Crystal record: Rb3AuI4 (Cmmm)

This crystal was modelled from Rb3InI4 (Cmmm) by replacing In by Au.

Our DFT code relaxed the cell in r2SCAN, with our DFT code's soft PAW datasets, plane waves to 500 eV, Gaussian smearing of 0.02 eV. That geometry also served for the hybrid HSE06 (VASP). A copy was also relaxed with PBEsol (our DFT code).

Computing times, on virtual CPUs of a shared AMD EPYC server
Method | k-points | One run
r2SCAN (our DFT code) | 3×3×6 | 65 s on 1 CPU
PBEsol (our DFT code) | 3×3×6 | 40 s on 1 CPU
SCAN (VASP) | 3×3×6 | not given
TASK (VASP) | 3×3×6 | not given
SOGGA11-X (VASP) | 2×2×3 | not given
HSE06 (VASP) | 2×2×3 | not given
One run is the wall time to compute the 8-atom cell from scratch, at fixed geometry with those k-points, plus any analysis of its bands, orbitals and charges, which differs between methods.

A machine-learned potential finds that this structure, once disturbed, distorts and gains at least 41 meV per atom. Spin-orbit coupling is left out of the properties listed below, though the crystal holds I. The formation energy's elemental references include the I2 molecule.

The crystal is orthorhombic (Cmmm). Its primitive cell in extended XYZ format, in Å:
8
Lattice="5.42 -6.8674 0 5.42 6.8674 0 0 0 5.3543" pbc="T T T"
Rb 0 0 0
Rb 2.71 3.434 2.677
Rb 2.71 -3.434 2.677
Au 5.42 0 0
I 2.347 0 2.677
I 8.493 0 2.677
I 5.42 -2.604 0
I 5.42 2.604 0

Rb has 6 I at 3.45 to 4.26 Å.

Property | r2SCAN | HSE06 | PBEsol
Band gap (eV) | 2.85 | 3.44 | 2.29
Formation energy (eV/atom) | −1.341 | n/a | −1.173
Volume per atom (Å³) | 49.82 | n/a | 47.22
Bulk modulus (GPa) | n/a | n/a | 7
Harmonic-mean electron mass (m_e) | 0.460 | n/a | 0.408
Harmonic-mean hole mass (m_e) | 1.32 | n/a | 1.17

In r2SCAN the gap is indirect; the valence edge is mainly I p. TASK in the program VASP disagrees on the harmonic-mean electron mass, giving 1.134 m_e. The machine-learned potential PET-OMat-S disagrees on the volume per atom, giving 55.49 Å³.

At 0 K, r2SCAN finds a vibration that is very soft or unstable.